Relaxed structures: Ru

In pure Ru, one Ru atom in 36 was replaced by Li, Al or Ga. All runs used one cell of 36 atoms, in which the atoms and the lattice relaxed.

Ru (P63/mmc), relaxed in r2SCAN+D3(BJ) (our DFT code):
{"group": "P6_3/mmc", "cell": {"a": 2.693, "c": 4.251}, "sites": [["Ru", "2c", "1/3", "2/3", 0.25]]}

Li substituting for Ru in Ru (P63/mmc), 1 in 36, relaxed in r2SCAN (our DFT code):
{"group": "P-6m2", "cell": {"a": 8.097, "c": 8.535}, "sites": [["Li", "1a", 0, 0, 0], ["Ru", "1b", 0, 0, 0.5], ["Ru", "1c", "1/3", "2/3", 0], ["Ru", "1d", "1/3", "2/3", 0.5], ["Ru", "1e", "2/3", "1/3", 0], ["Ru", "1f", "2/3", "1/3", 0.5], ["Ru", "6l", 0.3364, 0.0002, 0], ["Ru", "6m", 0.0005, 0.3343, 0.5], ["Ru", "6n", 0.1106, 0.2212, 0.2527], ["Ru", "6n", 0.111, 0.5555, 0.2498], ["Ru", "6n", 0.4434, 0.2217, 0.2508]]}

Li substituting for Ru in Ru (P63/mmc), 1 in 36, relaxed in PBEsol (our DFT code):
{"group": "P-6m2", "cell": {"a": 8.059, "c": 8.504}, "sites": [["Li", "1a", 0, 0, 0], ["Ru", "1b", 0, 0, 0.5], ["Ru", "1c", "1/3", "2/3", 0], ["Ru", "1d", "1/3", "2/3", 0.5], ["Ru", "1e", "2/3", "1/3", 0], ["Ru", "1f", "2/3", "1/3", 0.5], ["Ru", "6l", 0.3362, 0.0002, 0], ["Ru", "6m", 0.0005, 0.3343, 0.5], ["Ru", "6n", 0.1106, 0.2213, 0.2525], ["Ru", "6n", 0.111, 0.5555, 0.2498], ["Ru", "6n", 0.4434, 0.2217, 0.2508]]}

Li substituting for Ru in Ru (P63/mmc), 1 in 36, relaxed in BEEF-vdW (VASP):
{"group": "P-6m2", "cell": {"a": 8.176, "c": 8.627}, "sites": [["Li", "1a", 0, 0, 0], ["Ru", "1b", 0, 0, 0.5], ["Ru", "1c", "1/3", "2/3", 0], ["Ru", "1d", "1/3", "2/3", 0.5], ["Ru", "1e", "2/3", "1/3", 0], ["Ru", "1f", "2/3", "1/3", 0.5], ["Ru", "6l", 0.3361, 0.0002, 0], ["Ru", "6m", 0.0005, 0.3342, 0.5], ["Ru", "6n", 0.1106, 0.2211, 0.2524], ["Ru", "6n", 0.111, 0.5555, 0.2498], ["Ru", "6n", 0.4436, 0.2218, 0.2509]]}

Li substituting for Ru in Ru (P63/mmc), 1 in 36, relaxed in r2SCAN+D3(BJ) (our DFT code):
{"group": "P-6m2", "cell": {"a": 8.066, "c": 8.507}, "sites": [["Li", "1a", 0, 0, 0], ["Ru", "1b", 0, 0, 0.5], ["Ru", "1c", "1/3", "2/3", 0], ["Ru", "1d", "1/3", "2/3", 0.5], ["Ru", "1e", "2/3", "1/3", 0], ["Ru", "1f", "2/3", "1/3", 0.5], ["Ru", "6l", 0.3361, 0.0002, 0], ["Ru", "6m", 0.0006, 0.3343, 0.5], ["Ru", "6n", 0.1105, 0.221, 0.2524], ["Ru", "6n", 0.111, 0.5555, 0.2498], ["Ru", "6n", 0.4435, 0.2217, 0.2508]]}

Li substituting for Ru in Ru (P63/mmc), 1 in 36, relaxed in HSE06 (our DFT code):
{"group": "P-6m2", "cell": {"a": 8.041, "c": 8.466}, "sites": [["Li", "1a", 0, 0, 0], ["Ru", "1b", 0, 0, 0.5], ["Ru", "1c", "1/3", "2/3", 0], ["Ru", "1d", "1/3", "2/3", 0.5], ["Ru", "1e", "2/3", "1/3", 0], ["Ru", "1f", "2/3", "1/3", 0.5], ["Ru", "6l", 0.3369, 0.0002, 0], ["Ru", "6m", 0.0007, 0.3346, 0.5], ["Ru", "6n", 0.1106, 0.2211, 0.2532], ["Ru", "6n", 0.1108, 0.5554, 0.2498], ["Ru", "6n", 0.4433, 0.2217, 0.2512]]}

Al substituting for Ru in Ru (P63/mmc), 1 in 36, relaxed in r2SCAN (our DFT code):
{"group": "P-6m2", "cell": {"a": 8.108, "c": 8.545}, "sites": [["Al", "1a", 0, 0, 0], ["Ru", "1b", 0, 0, 0.5], ["Ru", "1c", "1/3", "2/3", 0], ["Ru", "1d", "1/3", "2/3", 0.5], ["Ru", "1e", "2/3", "1/3", 0], ["Ru", "1f", "2/3", "1/3", 0.5], ["Ru", "6l", 0.3378, 0.001, 0], ["Ru", "6m", 0.3349, 0.0001, 0.5], ["Ru", "6n", 0.1109, 0.5555, 0.2498], ["Ru", "6n", 0.1111, 0.2223, 0.2533], ["Ru", "6n", 0.444, 0.222, 0.2513]]}

Al substituting for Ru in Ru (P63/mmc), 1 in 36, relaxed in PBEsol (our DFT code):
{"group": "P-6m2", "cell": {"a": 8.071, "c": 8.516}, "sites": [["Al", "1a", 0, 0, 0], ["Ru", "1b", 0, 0, 0.5], ["Ru", "1c", "1/3", "2/3", 0], ["Ru", "1d", "1/3", "2/3", 0.5], ["Ru", "1e", "2/3", "1/3", 0], ["Ru", "1f", "2/3", "1/3", 0.5], ["Ru", "6l", 0.3377, 0.0009, 0], ["Ru", "6m", 0.3348, 0.0001, 0.5], ["Ru", "6n", 0.1109, 0.5555, 0.2499], ["Ru", "6n", 0.1112, 0.2224, 0.2533], ["Ru", "6n", 0.4439, 0.222, 0.2512]]}

Al substituting for Ru in Ru (P63/mmc), 1 in 36, relaxed in BEEF-vdW (VASP):
{"group": "P-6m2", "cell": {"a": 8.186, "c": 8.637}, "sites": [["Al", "1a", 0, 0, 0], ["Ru", "1b", 0, 0, 0.5], ["Ru", "1c", "1/3", "2/3", 0], ["Ru", "1d", "1/3", "2/3", 0.5], ["Ru", "1e", "2/3", "1/3", 0], ["Ru", "1f", "2/3", "1/3", 0.5], ["Ru", "6l", 0.3374, 0.001, 0], ["Ru", "6m", 0.3348, 0.0001, 0.5], ["Ru", "6n", 0.111, 0.5555, 0.2498], ["Ru", "6n", 0.1111, 0.2221, 0.2529], ["Ru", "6n", 0.4441, 0.222, 0.2512]]}

Al substituting for Ru in Ru (P63/mmc), 1 in 36, relaxed in r2SCAN+D3(BJ) (our DFT code):
{"group": "P-6m2", "cell": {"a": 8.078, "c": 8.517}, "sites": [["Al", "1a", 0, 0, 0], ["Ru", "1b", 0, 0, 0.5], ["Ru", "1c", "1/3", "2/3", 0], ["Ru", "1d", "1/3", "2/3", 0.5], ["Ru", "1e", "2/3", "1/3", 0], ["Ru", "1f", "2/3", "1/3", 0.5], ["Ru", "6l", 0.3375, 0.001, 0], ["Ru", "6m", 0.3348, 0, 0.5], ["Ru", "6n", 0.1109, 0.5554, 0.2498], ["Ru", "6n", 0.1111, 0.2222, 0.2531], ["Ru", "6n", 0.444, 0.222, 0.2512]]}

Al substituting for Ru in Ru (P63/mmc), 1 in 36, relaxed in HSE06 (our DFT code):
{"group": "P-6m2", "cell": {"a": 8.054, "c": 8.476}, "sites": [["Al", "1a", 0, 0, 0], ["Ru", "1b", 0, 0, 0.5], ["Ru", "1c", "1/3", "2/3", 0], ["Ru", "1d", "1/3", "2/3", 0.5], ["Ru", "1e", "2/3", "1/3", 0], ["Ru", "1f", "2/3", "1/3", 0.5], ["Ru", "6l", 0.3384, 0.0009, 0], ["Ru", "6m", 0.3354, 0.0003, 0.5], ["Ru", "6n", 0.1107, 0.5554, 0.25], ["Ru", "6n", 0.1111, 0.2222, 0.2538], ["Ru", "6n", 0.4439, 0.222, 0.2514]]}

Ga substituting for Ru in Ru (P63/mmc), 1 in 36, relaxed in r2SCAN (our DFT code):
{"group": "P-6m2", "cell": {"a": 8.108, "c": 8.548}, "sites": [["Ga", "1a", 0, 0, 0], ["Ru", "1b", 0, 0, 0.5], ["Ru", "1c", "1/3", "2/3", 0], ["Ru", "1d", "1/3", "2/3", 0.5], ["Ru", "1e", "2/3", "1/3", 0], ["Ru", "1f", "2/3", "1/3", 0.5], ["Ru", "6l", 0.3385, 0.001, 0], ["Ru", "6m", 0.0002, 0.3349, 0.5], ["Ru", "6n", 0.1109, 0.5554, 0.25], ["Ru", "6n", 0.1113, 0.2225, 0.2537], ["Ru", "6n", 0.4442, 0.2221, 0.2516]]}

Ga substituting for Ru in Ru (P63/mmc), 1 in 36, relaxed in PBEsol (our DFT code):
{"group": "P-6m2", "cell": {"a": 8.071, "c": 8.517}, "sites": [["Ga", "1a", 0, 0, 0], ["Ru", "1b", 0, 0, 0.5], ["Ru", "1c", "1/3", "2/3", 0], ["Ru", "1d", "1/3", "2/3", 0.5], ["Ru", "1e", "2/3", "1/3", 0], ["Ru", "1f", "2/3", "1/3", 0.5], ["Ru", "6l", 0.3384, 0.0009, 0], ["Ru", "6m", 0.0002, 0.3349, 0.5], ["Ru", "6n", 0.1109, 0.5554, 0.25], ["Ru", "6n", 0.1113, 0.2226, 0.2536], ["Ru", "6n", 0.4441, 0.2221, 0.2515]]}

Ga substituting for Ru in Ru (P63/mmc), 1 in 36, relaxed in BEEF-vdW (VASP):
{"group": "P-6m2", "cell": {"a": 8.188, "c": 8.64}, "sites": [["Ga", "1a", 0, 0, 0], ["Ru", "1b", 0, 0, 0.5], ["Ru", "1c", "1/3", "2/3", 0], ["Ru", "1d", "1/3", "2/3", 0.5], ["Ru", "1e", "2/3", "1/3", 0], ["Ru", "1f", "2/3", "1/3", 0.5], ["Ru", "6l", 0.3383, 0.0009, 0], ["Ru", "6m", 0.0001, 0.3348, 0.5], ["Ru", "6n", 0.1109, 0.5554, 0.25], ["Ru", "6n", 0.1113, 0.2226, 0.2535], ["Ru", "6n", 0.4442, 0.2221, 0.2515]]}

Ga substituting for Ru in Ru (P63/mmc), 1 in 36, relaxed in r2SCAN+D3(BJ) (our DFT code):
{"group": "P-6m2", "cell": {"a": 8.078, "c": 8.519}, "sites": [["Ga", "1a", 0, 0, 0], ["Ru", "1b", 0, 0, 0.5], ["Ru", "1c", "1/3", "2/3", 0], ["Ru", "1d", "1/3", "2/3", 0.5], ["Ru", "1e", "2/3", "1/3", 0], ["Ru", "1f", "2/3", "1/3", 0.5], ["Ru", "6l", 0.3383, 0.0009, 0], ["Ru", "6m", 0.0002, 0.3349, 0.5], ["Ru", "6n", 0.1109, 0.5554, 0.25], ["Ru", "6n", 0.1112, 0.2225, 0.2535], ["Ru", "6n", 0.4442, 0.2221, 0.2516]]}

Ga substituting for Ru in Ru (P63/mmc), 1 in 36, relaxed in HSE06 (our DFT code):
{"group": "P-6m2", "cell": {"a": 8.054, "c": 8.48}, "sites": [["Ga", "1a", 0, 0, 0], ["Ru", "1b", 0, 0, 0.5], ["Ru", "1c", "1/3", "2/3", 0], ["Ru", "1d", "1/3", "2/3", 0.5], ["Ru", "1e", "2/3", "1/3", 0], ["Ru", "1f", "2/3", "1/3", 0.5], ["Ru", "6l", 0.3392, 0.0009, 0], ["Ru", "6m", 0.0001, 0.3354, 0.5], ["Ru", "6n", 0.1107, 0.5553, 0.2501], ["Ru", "6n", 0.1113, 0.2227, 0.2545], ["Ru", "6n", 0.4441, 0.222, 0.2519]]}
